Monoclinic Sm2Fe5Co12C from first principles

The starting structure is Materials Project mp-1219314.

Method
VASP relaxed the atoms and the lattice in PBE, with PBE PAW potentials (C, Fe_pv, Co, Sm_3), a 520 eV cutoff, Gaussian smearing of 0.1 eV and 4×4×4 k-points along the computed cell's own vectors. The spins are collinear and spin–orbit coupling is left out, so no moment has an orbital part. An atom's moment is the part within a sphere round it, so the atoms' moments needn't add up to the cell's. In a test, such moments on V to Ni lay typically 0.2 to 0.4 μB from measured ordered moments.

Computing times, on virtual CPUs of a shared server
Method | k-points | Work | Runs | Total CPU time
PBE (VASP) | 4×4×4 | 1 cell of 20 atoms, relaxed | 3 | 2.1 h
A total includes any relaxation, mostly from another method's geometry, and further runs for band edges, spin states, other properties or references, whose cells and meshes can differ.

The 4f electrons of Sm are frozen in the core, as in Sm³⁺, so no computed moment includes theirs. By Hund's rules the free ion has 0.71 μB, from spin and orbit together, and a crystal's field can lower that. The PBE formation energy is against the pure elements, each relaxed by the same method, and has no fitted corrections. In a test on known compounds, such values lay typically 0.05 eV per atom from measured enthalpies, and over 0.18 in one case of ten. It doesn't show whether the crystal is stable against other compounds.

Structure
The crystal is monoclinic (C2/m). Its 20-atom cell in fractional coordinates:
a, b, c = 6.387, 6.387, 6.331 Å; α, β, γ = 96.3°, 96.3°, 83.49°
C 0.5 0.5 0
Fe 0.9045 0.9045 0.0975
Fe 0.0955 0.0955 0.9025
Fe 0 0 0.5
Fe 0.5 0 0
Fe 0 0.5 0
Co 0.3459 0.3459 0.1448
Co 0.8525 0.3412 0.6516
Co 0.3412 0.8525 0.6516
Co 0.6541 0.6541 0.8552
Co 0.1475 0.6588 0.3484
Co 0.6588 0.1475 0.3484
Co 0.7161 0.2839 0
Co 0.999 0.7175 0.7174
Co 0.2825 0.001 0.2826
Co 0.001 0.2825 0.2826
Co 0.7175 0.999 0.7174
Co 0.2839 0.7161 0
Sm 0.6603 0.6603 0.3587
Sm 0.3397 0.3397 0.6413

Spin moments in μB, without the 4f electrons of Sm, in the same order of atoms:
PBE: −0.07 2.58 2.58 2.31 2.51 2.51 0.87 1.55 1.55 0.87 1.55 1.55 1.08 1.50 1.50 1.50 1.50 1.08 −0.23 −0.23

Results
Net spin moment of the 20-atom cell, without the 4f electrons of Sm: PBE gives 27.27 μB
Formation energy: PBE gives −0.058 eV/atom
Volume: PBE gives 12.69 Å³ per atom

In PBE the state given has parallel spins, and no gap or one of under 0.1 eV. Its spins started with sizes of 3 μB on Fe and 2.5 μB on Co. The crystal was relaxed from a start with parallel spins. No other order was tried, so the true one is left open. The relaxation kept the symmetry of the atoms and their starting spins. Any distortions of under 0.02 Å were then averaged out.